Relaxed structures from a DFT study of interstitial Ti in ZnTe (F-43m)

They can include metastable forms and reference structures, such as a clean host or a free molecule. Learned potentials proposed many of the starting structures, and made any amorphous part.

A periodic cell (Te27TiZn27, charge -1, net moment 3 μB), relaxed in HSE06:
55
Lattice="9.1221 0 -9.1221 0 9.1221 -9.1221 9.1221 9.1221 0" pbc="T T T"
Te 13.773 13.667 -16.817
Te 10.689 10.719 -16.689
Te 16.75 16.772 -16.707
Zn 9.126 6.107 -15.181
Zn 15.153 12.129 -15.173
Te 10.727 13.798 -13.911
Te 13.781 16.752 -13.818
Te 10.651 7.63 -13.681
Te 7.648 10.719 -13.693
Te 16.771 13.636 -13.73
Te 13.628 10.665 -13.625
Zn 6.208 6.117 -12.266
Zn 12.173 6.098 -12.16
Zn 9.145 9.167 -12.164
Zn 12.116 18.189 -12.157
Zn 12.066 12.322 -12.112
Ti 12.073 15.305 -11.976
Zn 10.097 14.005 -10.943
Te 10.153 16.978 -10.913
Te 10.634 4.564 -10.666
Te 7.603 7.649 -10.668
Te 13.7 7.631 -10.665
Te 4.529 10.613 -10.705
Te 16.7 10.642 -10.652
Te 13.916 13.654 -10.726
Te 10.609 10.687 -10.612
Te 7.536 13.604 -10.586
Zn 11.846 15.195 -9.339
Zn 12.173 9.152 -9.16
Zn 6.186 3.042 -9.079
Zn 9.135 6.123 -9.149
Zn 15.255 6.158 -9.144
Zn 5.967 9.075 -9.136
Zn 9.141 0.147 -9.026
Zn 8.943 12.047 -8.982
Te 4.365 7.531 -7.733
Te 7.576 4.664 -7.6
Te 10.631 7.666 -7.638
Te 13.664 10.708 -7.635
Te 10.545 13.655 -7.589
Te 7.492 10.489 -7.519
Zn 12.267 6.132 -6.293
Zn 6.157 0.156 -6.157
Zn 9.111 3.132 -6.144
Zn 6.011 6.274 -6.102
Zn 3.088 9.141 -6.087
Zn 12.112 12.197 -6.076
Zn 9.023 9.001 -5.961
Te 4.543 4.591 -4.602
Te 10.641 10.6 -4.611
Te 7.634 7.424 -4.456
Zn 6.136 9.091 -3.159
Zn 6.038 3.058 -3.077
Zn 9.146 12.114 -3.049
Zn 3.067 3.063 -0.049

A periodic cell (Te27TiZn27, charge -2, net moment 2 μB), relaxed in HSE06:
55
Lattice="9.1221 0 -9.1221 0 9.1221 -9.1221 9.1221 9.1221 0" pbc="T T T"
Zn 9.121 9.213 -18.149
Zn 12.283 12.202 -18.137
Te 10.719 10.618 -16.676
Te 13.664 13.844 -16.69
Te 16.763 16.696 -16.737
Zn 6.234 9.196 -15.245
Zn 14.975 12.195 -15.151
Zn 9.231 12.184 -15.112
Te 11.37 13.249 -14.177
Te 16.794 13.602 -13.765
Te 10.693 7.577 -13.71
Te 13.876 16.749 -13.681
Te 7.689 10.653 -13.632
Te 13.618 10.662 -13.495
Zn 6.302 6.006 -12.183
Zn 15.161 9.129 -12.161
Zn 3.16 9.165 -12.158
Zn 9.197 9.066 -12.145
Zn 6.148 12.19 -12.129
Ti 12.065 15.104 -12.127
Zn 11.855 12.452 -11.706
Te 16.775 10.601 -10.662
Te 7.706 13.717 -10.676
Te 10.69 4.506 -10.624
Te 13.726 7.54 -10.616
Te 7.644 7.606 -10.602
Te 4.635 10.677 -10.614
Te 13.957 13.765 -10.55
Te 10.572 10.55 -10.485
Zn 10.389 14.105 -10.445
Te 10.941 16.933 -10.282
Zn 6.228 3 -9.091
Zn 9.142 6.023 -9.127
Zn 5.958 8.98 -9.054
Zn 12.244 9.079 -9.105
Zn 6.144 15.08 -9.124
Zn 8.905 12.051 -8.965
Te 4.411 7.416 -7.688
Te 10.612 13.635 -7.692
Te 10.564 7.677 -7.645
Te 13.736 10.641 -7.6
Te 7.677 4.532 -7.521
Te 7.363 10.6 -7.53
Zn 6.028 6.112 -6.164
Zn 3.253 9.104 -6.066
Zn 8.963 9.154 -6.115
Zn 12.139 12.176 -6.13
Zn 9.191 15.162 -6.121
Zn 11.377 6.76 -5.412
Te 4.581 4.525 -4.575
Te 10.661 10.574 -4.602
Te 7.516 7.598 -4.529
Zn 9.843 7.223 -3.554
Zn 0.06 3.019 -3.064
Zn 3.057 6.065 -3.037
